Monoclinic Mg2Cd2Hg2Te5S from first principles

This crystal was modelled from MgCdHgS3 (Imm2; itself made from CdS by substitution) by replacing 83.3% of the S by Te in an ordered pattern.

Our DFT code relaxed the cell in PBEsol, with our DFT code's soft PAW datasets, plane waves to 420 eV, Gaussian smearing of 0.02 eV. That geometry also served for the hybrid HSE06 (our DFT code). A copy was also relaxed with r2SCAN (our DFT code).

Computing times, on virtual CPUs of a shared AMD EPYC server
Method | k-points | One run
PBEsol (our DFT code) | 5×5×5 | 2.6 min on 1 CPU
r2SCAN (our DFT code) | 5×5×5 | 1.7 min on 2 CPUs
HSEsol (VASP) | 3×3×3 | not given
HSE06 (our DFT code) | 3×3×3 | 94 s on 2 CPUs
One run is the wall time to compute the 12-atom cell from scratch, at fixed geometry with those k-points, plus any analysis of its bands, orbitals and charges, which differs between methods.

Spin-orbit coupling is left out of the properties listed below, though the crystal holds Hg and Te. The formation energy's elemental references include the S8 molecule.

The crystal is monoclinic (C2). Its primitive cell in extended XYZ format, in Å:
12
Lattice="-4.5087 4.5245 0 -4.5087 -4.5245 0 2.2544 2.2622 9.4207" pbc="T T T"
Mg -2.236 2.045 2.986
Mg -2.273 -2.045 2.986
Te -4.509 2.262 4.565
Te -4.509 -2.262 4.63
Te -6.763 0 1.673
Te -2.254 4.524 7.976
Te -2.254 0 7.881
S -2.254 0 1.597
Cd -0.115 0.035 0.149
Cd -4.394 -0.035 0.149
Hg -4.449 4.485 6.256
Hg -4.569 0.04 6.256

At 0 K, PBEsol finds no imaginary vibration at the zone centre. Its PBEsol energy of mixing from MgCdHgS3 and MgCdHgTe3 in the Imm2 structure is −5 meV/atom.

Property | PBEsol | HSE06 | r2SCAN
Band gap (eV) | 0.49 | 1.35 | 0.92
Formation energy (eV/atom) | −0.501 | n/a | −0.656
Volume per atom (Å³) | 32.03 | n/a | 32.81
Bulk modulus (GPa) | 42 | n/a | 42

In PBEsol the gap is direct in this ordered cell; the valence edge is mainly Te p.